Relaxed structures: KTl2TaO4

Biaxial strain was applied to KTl2TaO4 in the (001) plane. Positive strain is tensile. Indices refer to the conventional cell of the ordered crystal (Cm). The atoms and the rest of the lattice relaxed, so that the only stress is the imposed one.

KTl2TaO4 (Cm), relaxed in PBEsol:
{"group": "Cm", "cell": {"a": 10.46, "b": 6.348, "c": 5.931, "beta": 121.58}, "sites": [["K", "2a", 0.4991, 0.5, 0.9982], ["O", "2a", 0.2275, 0.5, 0.9408], ["O", "2a", 0.4749, 0.5, 0.5197], ["O", "4b", 0.1831, 0.2697, 0.3508], ["Ta", "2a", 0.2689, 0.5, 0.2852], ["Tl", "2a", 0.0168, 0.5, 0.4849], ["Tl", "2a", 0.2459, 0, 0.6992]]}

KTl2TaO4 (Cm), -0.5% biaxial strain in the (001) plane, relaxed in r2SCAN:
{"group": "Cm", "cell": {"a": 10.48, "b": 6.329, "c": 5.959, "beta": 121.35}, "sites": [["K", "2a", 0.4991, 0.5, 0.9965], ["O", "2a", 0.2263, 0.5, 0.9414], ["O", "2a", 0.4743, 0.5, 0.5145], ["O", "4b", 0.1847, 0.2693, 0.3524], ["Ta", "2a", 0.269, 0.5, 0.2847], ["Tl", "2a", 0.0156, 0.5, 0.4867], ["Tl", "2a", 0.2457, 0, 0.701]]}

KTl2TaO4 (Cm), -0.5% biaxial strain in the (001) plane, relaxed in PBEsol:
{"group": "Cm", "cell": {"a": 10.408, "b": 6.317, "c": 5.944, "beta": 121.55}, "sites": [["K", "2a", 0.0009, 0, 0.0036], ["O", "2a", 0.0244, 0, 0.48], ["O", "2a", 0.2728, 0, 0.0587], ["O", "4b", 0.3172, 0.2313, 0.6491], ["Ta", "2a", 0.2311, 0, 0.715], ["Tl", "2a", 0.2528, 0.5, 0.3], ["Tl", "2a", 0.4842, 0, 0.5148]]}

KTl2TaO4 (Cm), -1% biaxial strain in the (001) plane, relaxed in r2SCAN:
{"group": "Cm", "cell": {"a": 10.427, "b": 6.297, "c": 5.974, "beta": 121.32}, "sites": [["K", "2a", 0.0009, 0, 0.0053], ["O", "2a", 0.025, 0, 0.4851], ["O", "2a", 0.2741, 0, 0.058], ["O", "4b", 0.3157, 0.2316, 0.6476], ["Ta", "2a", 0.231, 0, 0.7156], ["Tl", "2a", 0.2531, 0.5, 0.2983], ["Tl", "2a", 0.4853, 0, 0.5131]]}

KTl2TaO4 (Cm), -1% biaxial strain in the (001) plane, relaxed in PBEsol:
{"group": "Cm", "cell": {"a": 10.356, "b": 6.285, "c": 5.957, "beta": 121.46}, "sites": [["K", "2a", 0.0008, 0, 0.0052], ["O", "2a", 0.0238, 0, 0.4797], ["O", "2a", 0.273, 0, 0.0581], ["O", "4b", 0.3176, 0.2322, 0.6492], ["Ta", "2a", 0.2312, 0, 0.7152], ["Tl", "2a", 0.2517, 0.5, 0.2994], ["Tl", "2a", 0.485, 0, 0.5144]]}

KTl2TaO4 (Cm), -1.5% biaxial strain in the (001) plane, relaxed in r2SCAN:
{"group": "Cm", "cell": {"a": 10.374, "b": 6.265, "c": 5.989, "beta": 121.28}, "sites": [["K", "2a", 0.4992, 0.5, 0.9929], ["O", "2a", 0.2256, 0.5, 0.9426], ["O", "2a", 0.4757, 0.5, 0.5154], ["O", "4b", 0.1839, 0.2674, 0.3524], ["Ta", "2a", 0.2689, 0.5, 0.2842], ["Tl", "2a", 0.0139, 0.5, 0.4873], ["Tl", "2a", 0.2481, 0, 0.7024]]}

KTl2TaO4 (Cm), -1.5% biaxial strain in the (001) plane, relaxed in PBEsol:
{"group": "Cm", "cell": {"a": 10.304, "b": 6.253, "c": 5.974, "beta": 121.45}, "sites": [["K", "2a", 0.4993, 0.5, 0.9929], ["O", "2a", 0.2266, 0.5, 0.9425], ["O", "2a", 0.4769, 0.5, 0.5209], ["O", "4b", 0.1819, 0.2669, 0.3507], ["Ta", "2a", 0.2688, 0.5, 0.2845], ["Tl", "2a", 0.0142, 0.5, 0.4862], ["Tl", "2a", 0.2496, 0, 0.7012]]}

KTl2TaO4 (Cm), -1.5% biaxial strain in the (001) plane, other dimensions held, relaxed in r2SCAN:
{"group": "Cm", "cell": {"a": 10.375, "b": 6.265, "c": 5.92, "beta": 120.99}, "sites": [["K", "2a", 0.0004, 0, 0.0051], ["O", "2a", 0.0245, 0, 0.486], ["O", "2a", 0.2744, 0, 0.0611], ["O", "4b", 0.3157, 0.2326, 0.6466], ["Ta", "2a", 0.2308, 0, 0.7159], ["Tl", "2a", 0.2519, 0.5, 0.2938], ["Tl", "2a", 0.4874, 0, 0.5153]]}

KTl2TaO4 (Cm), -1.5% biaxial strain in the (001) plane, other dimensions held, relaxed in PBEsol:
{"group": "Cm", "cell": {"a": 10.304, "b": 6.253, "c": 5.906, "beta": 121.19}, "sites": [["K", "2a", 0.0004, 0, 0.0051], ["O", "2a", 0.0232, 0, 0.4808], ["O", "2a", 0.2737, 0, 0.0614], ["O", "4b", 0.3175, 0.2331, 0.648], ["Ta", "2a", 0.231, 0, 0.7156], ["Tl", "2a", 0.2501, 0.5, 0.2945], ["Tl", "2a", 0.4874, 0, 0.5169]]}
